Crystal record: Al2B2PN3 (Imm2)

Al2B2PN3 was derived from AlBN2 (Imm2; itself made from BN by substitution) by replacing 25% of the N by P in an ordered pattern.

Structure relaxed by PBE+D3(BJ) in a DFT program.

Computing times, on virtual CPUs of a shared Intel Xeon (Granite Rapids) server
Method | k-points | One run
PBE+D3(BJ) | 11×11×11 | 3.2 min on 4 CPUs
One run is the wall time to compute the 16-atom cell from scratch, at fixed geometry with those k-points, plus any analysis of its bands, orbitals and charges, which differs between methods.

A machine-learned potential finds that this structure, once disturbed, distorts and gains at least 40 meV per atom. The density of states is a broadened average over interpolated bands, and can be 20% or more from the value at the Fermi level itself. The formation energy's elemental references include orthorhombic P.

Property | PBE+D3(BJ)
Formation energy (eV/atom) | −0.650
Volume per atom (Å³) | 11.58
Density of states within 0.4 eV of E_F (states/eV per atom) | 0.08

It has no band gap in PBE+D3(BJ), and the states at the Fermi level are mainly B p and P p.

{"space_group": "Imm2 (No. 44)", "abc_angstrom": [2.823, 29.443, 4.46], "angles": [90, 90, 90], "sites": [["B", "4d", 0, 0.3623, 0.0377], ["B", "2a", 0, 0, 0.8805], ["B", "2b", 0.5, 0, 0.3803], ["N", "4d", 0, 0.328, 0.8045], ["N", "4d", 0, 0.2716, 0.3654], ["P", "4d", 0, 0.1087, 0.7327], ["N", "2a", 0, 0, 0.2144], ["N", "2b", 0, 0.5, 0.2136], ["Al", "4d", 0, 0.2688, 0.9475], ["Al", "4d", 0, 0.1748, 0.0178]]}